Relaxed structures: NiAu8

A uniaxial stress strained NiAu8 along [100]. Positive strain is tensile. Indices refer to the conventional cell of the ordered crystal (I4/mmm). On the cubic axes of the simpler crystal in which Ni and Au aren't told apart, [100] is of the type <110>. The atoms and the rest of the lattice relaxed, so that the only stress is the imposed one.

NiAu8 (I4/mmm), relaxed in r2SCAN (VASP):
{"group": "I4/mmm", "cell": {"a": 8.681, "c": 4.019}, "sites": [["Au", "8h", 0.1611, 0.1611, 0.5], ["Au", "8i", 0, 0.3282, 0], ["Ni", "2a", 0, 0, 0]]}

NiAu8 (I4/mmm), -2% uniaxial strain along [100], relaxed in r2SCAN (VASP):
{"group": "Immm", "cell": {"a": 4.081, "b": 8.507, "c": 8.702}, "sites": [["Au", "4g", 0, 0.328, 0], ["Au", "4i", 0, 0, 0.3274], ["Au", "8l", 0, 0.3378, 0.339], ["Ni", "2a", 0, 0, 0]]}

NiAu8 (I4/mmm), -2% uniaxial strain along [100], relaxed in PBEsol (VASP):
{"group": "Immm", "cell": {"a": 4.052, "b": 8.405, "c": 8.59}, "sites": [["Au", "4g", 0, 0.3283, 0], ["Au", "4i", 0, 0, 0.328], ["Au", "8l", 0, 0.3373, 0.3384], ["Ni", "2a", 0, 0, 0]]}

NiAu8 (I4/mmm), -1% uniaxial strain along [100], relaxed in r2SCAN (VASP):
{"group": "Immm", "cell": {"a": 4.05, "b": 8.594, "c": 8.691}, "sites": [["Au", "4g", 0, 0.3282, 0], ["Au", "4i", 0, 0, 0.3278], ["Au", "8l", 0, 0.3383, 0.339], ["Ni", "2a", 0, 0, 0]]}

NiAu8 (I4/mmm), -1% uniaxial strain along [100], relaxed in PBEsol (VASP):
{"group": "Immm", "cell": {"a": 4.021, "b": 8.491, "c": 8.583}, "sites": [["Au", "4g", 0, 0.3285, 0], ["Au", "4i", 0, 0, 0.3283], ["Au", "8l", 0, 0.3378, 0.3383], ["Ni", "2a", 0, 0, 0]]}

NiAu8 (I4/mmm), +1% uniaxial strain along [100], relaxed in r2SCAN (VASP):
{"group": "Immm", "cell": {"a": 3.989, "b": 8.671, "c": 8.768}, "sites": [["Au", "4g", 0, 0.3286, 0], ["Au", "4i", 0, 0, 0.3281], ["Au", "8l", 0, 0.3388, 0.3395], ["Ni", "2a", 0, 0, 0]]}

NiAu8 (I4/mmm), +1% uniaxial strain along [100], relaxed in PBEsol (VASP):
{"group": "Immm", "cell": {"a": 3.956, "b": 8.574, "c": 8.663}, "sites": [["Au", "4g", 0, 0.329, 0], ["Au", "4i", 0, 0, 0.3286], ["Au", "8l", 0, 0.3383, 0.3388], ["Ni", "2a", 0, 0, 0]]}

NiAu8 (I4/mmm), +2% uniaxial strain along [100], relaxed in r2SCAN (VASP):
{"group": "Immm", "cell": {"a": 3.959, "b": 8.662, "c": 8.854}, "sites": [["Au", "4g", 0, 0.3291, 0], ["Au", "4i", 0, 0, 0.328], ["Au", "8l", 0, 0.3387, 0.34], ["Ni", "2a", 0, 0, 0]]}

NiAu8 (I4/mmm), +2% uniaxial strain along [100], relaxed in PBEsol (VASP):
{"group": "Immm", "cell": {"a": 3.924, "b": 8.569, "c": 8.749}, "sites": [["Au", "4g", 0, 0.3293, 0], ["Au", "4i", 0, 0, 0.3286], ["Au", "8l", 0, 0.3382, 0.3393], ["Ni", "2a", 0, 0, 0]]}

NiAu8 (I4/mmm), +2% uniaxial strain along [100], other dimensions held, relaxed in r2SCAN (VASP):
{"group": "Immm", "cell": {"a": 4.019, "b": 8.681, "c": 8.854}, "sites": [["Au", "4g", 0, 0.3287, 0], ["Au", "4i", 0, 0, 0.3276], ["Au", "8l", 0, 0.3387, 0.3399], ["Ni", "2a", 0, 0, 0]]}

NiAu8 (I4/mmm), +2% uniaxial strain along [100], other dimensions held, relaxed in PBEsol (VASP):
{"group": "Immm", "cell": {"a": 3.989, "b": 8.577, "c": 8.749}, "sites": [["Au", "4g", 0, 0.329, 0], ["Au", "4i", 0, 0, 0.3283], ["Au", "8l", 0, 0.3381, 0.3392], ["Ni", "2a", 0, 0, 0]]}
